Relaxed structures: C23H25NO4

Hydrostatic pressure was applied to C23H25NO4. The atoms and the lattice relaxed at each pressure.

C23H25NO4 (P-1), at 1 GPa, relaxed in HSE06+D3 (VASP):
{"group": "P-1", "cell": {"a": 9.248, "b": 10.065, "c": 10.835, "alpha": 76.86, "beta": 69.4, "gamma": 84.4}, "sites": [["C", "2i", 0.0066, 0.9392, 0.6894], ["C", "2i", 0.0076, 0.3328, 0.1286], ["C", "2i", 0.0151, 0.1911, 0.9656], ["C", "2i", 0.0658, 0.2003, 0.0818], ["C", "2i", 0.1107, 0.3202, 0.6088], ["C", "2i", 0.1199, 0.4553, 0.6052], ["C", "2i", 0.2229, 0.0879, 0.6339], ["C", "2i", 0.228, 0.2264, 0.6329], ["C", "2i", 0.2395, 0.1836, 0.0429], ["C", "2i", 0.2466, 0.5047, 0.6247], ["C", "2i", 0.2936, 0.5192, 0.23], ["C", "2i", 0.3125, 0.6665, 0.1573], ["C", "2i", 0.341, 0.9972, 0.6546], ["C", "2i", 0.3457, 0.8588, 0.6438], ["C", "2i", 0.3545, 0.2756, 0.6563], ["C", "2i", 0.3594, 0.4177, 0.6503], ["C", "2i", 0.3704, 0.6828, 0.0064], ["C", "2i", 0.3926, 0.7661, 0.3026], ["C", "2i", 0.4149, 0.0465, 0.3011], ["C", "2i", 0.415, 0.1784, 0.3115], ["C", "2i", 0.4642, 0.7738, 0.66], ["C", "2i", 0.4654, 0.0462, 0.6802], ["C", "2i", 0.4703, 0.1845, 0.68], ["H", "2i", 0.0137, 0.2822, 0.5939], ["H", "2i", 0.028, 0.3342, 0.2212], ["H", "2i", 0.0311, 0.5268, 0.5864], ["H", "2i", 0.0489, 0.2827, 0.8868], ["H", "2i", 0.0677, 0.103, 0.9225], ["H", "2i", 0.068, 0.4179, 0.0509], ["H", "2i", 0.0925, 0.072, 0.5127], ["H", "2i", 0.11, 0.8176, 0.0001], ["H", "2i", 0.1159, 0.6524, 0.8541], ["H", "2i", 0.2052, 0.7245, 0.1921], ["H", "2i", 0.2103, 0.4711, 0.2045], ["H", "2i", 0.2533, 0.5091, 0.339], ["H", "2i", 0.2534, 0.6129, 0.617], ["H", "2i", 0.258, 0.8238, 0.6148], ["H", "2i", 0.2772, 0.0828, 0.0204], ["H", "2i", 0.2799, 0.1974, 0.1218], ["H", "2i", 0.2937, 0.6331, 0.9749], ["H", "2i", 0.2942, 0.2589, 0.9521], ["H", "2i", 0.319, 0.0109, 0.2836], ["H", "2i", 0.3191, 0.2453, 0.3019], ["H", "2i", 0.3789, 0.7899, 0.9555], ["H", "2i", 0.4039, 0.4647, 0.1988], ["H", "2i", 0.456, 0.4563, 0.6649], ["H", "2i", 0.469, 0.6701, 0.6464], ["H", "2i", 0.485, 0.6357, 0.9732], ["N", "2i", 0.1015, 0.0403, 0.6066], ["O", "2i", 0.0108, 0.9153, 0.8139], ["O", "2i", 0.0752, 0.1211, 0.3475], ["O", "2i", 0.2622, 0.7649, 0.3831], ["O", "2i", 0.4306, 0.725, 0.1868]]}

C23H25NO4 (P-1), at 1 GPa, relaxed in r2SCAN+D3(BJ) (our DFT code):
{"group": "P-1", "cell": {"a": 9.195, "b": 10.037, "c": 10.82, "alpha": 76.65, "beta": 68.88, "gamma": 84.07}, "sites": [["C", "2i", 0.003, 0.3349, 0.1299], ["C", "2i", 0.0074, 0.9385, 0.6897], ["C", "2i", 0.0166, 0.194, 0.9637], ["C", "2i", 0.0652, 0.2031, 0.0812], ["C", "2i", 0.1113, 0.3232, 0.6077], ["C", "2i", 0.1209, 0.4592, 0.6041], ["C", "2i", 0.224, 0.0891, 0.6327], ["C", "2i", 0.2289, 0.2283, 0.632], ["C", "2i", 0.2404, 0.1875, 0.0429], ["C", "2i", 0.248, 0.5076, 0.6244], ["C", "2i", 0.2921, 0.5191, 0.2313], ["C", "2i", 0.3101, 0.6668, 0.1568], ["C", "2i", 0.3431, 0.9971, 0.6532], ["C", "2i", 0.3482, 0.8585, 0.642], ["C", "2i", 0.3563, 0.2767, 0.6563], ["C", "2i", 0.3612, 0.4191, 0.6507], ["C", "2i", 0.3711, 0.6822, 0.005], ["C", "2i", 0.389, 0.7667, 0.303], ["C", "2i", 0.4104, 0.1804, 0.3141], ["C", "2i", 0.4107, 0.0479, 0.3031], ["C", "2i", 0.4681, 0.7724, 0.6576], ["C", "2i", 0.4687, 0.0457, 0.6788], ["C", "2i", 0.473, 0.1844, 0.6797], ["H", "2i", 0.0139, 0.2857, 0.5925], ["H", "2i", 0.0211, 0.335, 0.2237], ["H", "2i", 0.0321, 0.5316, 0.5846], ["H", "2i", 0.0506, 0.2864, 0.8848], ["H", "2i", 0.0643, 0.4208, 0.0527], ["H", "2i", 0.0712, 0.1058, 0.9204], ["H", "2i", 0.0917, 0.074, 0.5119], ["H", "2i", 0.1094, 0.8155, 0.0019], ["H", "2i", 0.1212, 0.6509, 0.8538], ["H", "2i", 0.202, 0.7256, 0.1916], ["H", "2i", 0.2094, 0.4696, 0.2062], ["H", "2i", 0.2505, 0.5103, 0.3405], ["H", "2i", 0.2548, 0.6159, 0.6171], ["H", "2i", 0.2599, 0.8239, 0.6132], ["H", "2i", 0.2794, 0.2027, 0.1221], ["H", "2i", 0.2797, 0.0863, 0.021], ["H", "2i", 0.2949, 0.2629, 0.9511], ["H", "2i", 0.2951, 0.6316, 0.9735], ["H", "2i", 0.3136, 0.2479, 0.305], ["H", "2i", 0.3146, 0.0125, 0.2852], ["H", "2i", 0.3798, 0.7893, 0.953], ["H", "2i", 0.4042, 0.4652, 0.2004], ["H", "2i", 0.4583, 0.4566, 0.666], ["H", "2i", 0.4733, 0.6686, 0.6435], ["H", "2i", 0.4871, 0.635, 0.9731], ["N", "2i", 0.1016, 0.0417, 0.6058], ["O", "2i", 0.0125, 0.9151, 0.8144], ["O", "2i", 0.0739, 0.1233, 0.3462], ["O", "2i", 0.2569, 0.766, 0.3834], ["O", "2i", 0.4296, 0.7262, 0.1858]]}

C23H25NO4 (P-1), at 2 GPa, relaxed in r2SCAN+D3(BJ) (our DFT code):
{"group": "P-1", "cell": {"a": 9.054, "b": 9.896, "c": 10.703, "alpha": 77.25, "beta": 67.77, "gamma": 83.15}, "sites": [["C", "2i", 0.0016, 0.663, 0.8701], ["C", "2i", 0.0077, 0.9372, 0.6889], ["C", "2i", 0.0242, 0.1906, 0.9597], ["C", "2i", 0.0683, 0.2034, 0.0794], ["C", "2i", 0.1127, 0.3282, 0.6046], ["C", "2i", 0.124, 0.4659, 0.5995], ["C", "2i", 0.2245, 0.0893, 0.6327], ["C", "2i", 0.2303, 0.2303, 0.631], ["C", "2i", 0.2474, 0.1913, 0.0409], ["C", "2i", 0.2526, 0.5128, 0.6207], ["C", "2i", 0.2855, 0.5231, 0.2279], ["C", "2i", 0.3005, 0.6725, 0.1552], ["C", "2i", 0.3444, 0.9944, 0.6547], ["C", "2i", 0.3506, 0.8539, 0.6429], ["C", "2i", 0.3589, 0.2774, 0.6564], ["C", "2i", 0.3624, 0.6877, 0.0013], ["C", "2i", 0.3654, 0.4212, 0.6498], ["C", "2i", 0.3824, 0.7706, 0.3031], ["C", "2i", 0.4051, 0.1882, 0.312], ["C", "2i", 0.4071, 0.0541, 0.2993], ["C", "2i", 0.4709, 0.0419, 0.6815], ["C", "2i", 0.4726, 0.7654, 0.6584], ["C", "2i", 0.4762, 0.1823, 0.6813], ["H", "2i", 0.0133, 0.3385, 0.2255], ["H", "2i", 0.0142, 0.2914, 0.5889], ["H", "2i", 0.0355, 0.5411, 0.5783], ["H", "2i", 0.0524, 0.2853, 0.8821], ["H", "2i", 0.0608, 0.4236, 0.0527], ["H", "2i", 0.089, 0.1036, 0.9128], ["H", "2i", 0.0907, 0.0763, 0.5108], ["H", "2i", 0.103, 0.8257, 0.0051], ["H", "2i", 0.1282, 0.6492, 0.8541], ["H", "2i", 0.1892, 0.7324, 0.1938], ["H", "2i", 0.2033, 0.4724, 0.2022], ["H", "2i", 0.2424, 0.5134, 0.3391], ["H", "2i", 0.2608, 0.6225, 0.6116], ["H", "2i", 0.262, 0.82, 0.6127], ["H", "2i", 0.2832, 0.211, 0.1209], ["H", "2i", 0.2857, 0.6361, 0.9704], ["H", "2i", 0.2938, 0.0887, 0.0189], ["H", "2i", 0.3015, 0.2666, 0.9476], ["H", "2i", 0.3065, 0.2574, 0.3032], ["H", "2i", 0.3112, 0.0191, 0.2797], ["H", "2i", 0.3691, 0.7959, 0.95], ["H", "2i", 0.4021, 0.4698, 0.194], ["H", "2i", 0.4638, 0.4572, 0.6657], ["H", "2i", 0.4795, 0.6602, 0.6433], ["H", "2i", 0.4821, 0.6401, 0.9664], ["N", "2i", 0.1014, 0.0424, 0.6051], ["O", "2i", 0.008, 0.9165, 0.816], ["O", "2i", 0.0694, 0.1286, 0.3485], ["O", "2i", 0.2476, 0.7702, 0.3878], ["O", "2i", 0.4226, 0.7314, 0.1829]]}
